Eu2NdCd11 (Immm)

The starting structure is that of Nd3Zn11 (Immm), with the Nd on one of its sites replaced by Eu, and Zn replaced by Cd.

VASP relaxed the atoms and the lattice in PBE+U, with PBE PAW potentials (Cd, Nd_3, Eu), a 520 eV cutoff, Gaussian smearing of 0.1 eV, U = 6 eV on Eu f and 6×6×6 k-points along the computed cell's own vectors. The spins are collinear and spin–orbit coupling is left out, so no moment has an orbital part. An atom's moment is the part within a sphere round it, so the atoms' moments needn't add up to the cell's. In a test, a search of spin orders like the one below ended with antiparallel spins for three in four known antiferromagnets, and with parallel ones for seven in eight ferromagnets.

Computing times, on virtual CPUs of a shared Intel Xeon server
Method | k-points | Work | Runs | Total CPU time
PBE+U (VASP) | 6×6×6 | 1 cell of 14 atoms, relaxed | 7 | 35 h
A total includes any relaxation, mostly from another method's geometry, and further runs for band edges, spin states, other properties or references, whose cells and meshes can differ.

The 4f electrons of Nd are frozen in the core, as in Nd³⁺, so no computed moment includes theirs. By Hund's rules the free ion has 3.27 μB, from spin and orbit together, and a crystal's field can lower that. The PBE+U formation energy is against the pure elements, each relaxed by the same method, and has no fitted corrections. In a test on known compounds, such values lay typically 0.05 eV per atom from measured enthalpies, and over 0.18 in one case of ten. It doesn't show whether the crystal is stable against other compounds.

The crystal is orthorhombic, Immm (No. 71), with a = 5.027 Å, b = 10.208 Å, c = 14.215 Å. These and the sites are of the conventional cell, and the computed one has 14 atoms.

Element | Site | Position | Spin moment in PBE+U, without the 4f electrons of Nd (μB)
Cd | 8l | 0, 0.3626, 0.3506 | 0.00
Cd | 4h | 0, 0.1674, 1/2 | 0.00
Cd | 8l | 0, 0.2810, 0.1401 | 0.00
Cd | 2d | 0, 1/2, 0 | 0.00
Nd | 2a | 0, 0, 0 | 0.04
Eu | 4i | 0, 0, 0.2877 | 6.75

Net spin moment of the 14-atom cell, without the 4f electrons of Nd: PBE+U gives 14.59 μB
Formation energy: PBE+U gives −0.250 eV/atom
Volume: PBE+U gives 26.05 Å³ per atom

In PBE+U the state given has parallel spins, and no gap or one of under 0.1 eV. Its spins started with sizes of 7 μB on Eu. The crystal was first relaxed from a start with parallel spins, and two other patterns of signs were then tried at that geometry. The first state is the one given. The nearest other had antiparallel spins that cancel, and lay within 1 meV per atom of Eu of it, above or below. So small a difference leaves the true order open. The relaxation kept the symmetry of the atoms and their starting spins. Any distortions of under 0.02 Å were then averaged out.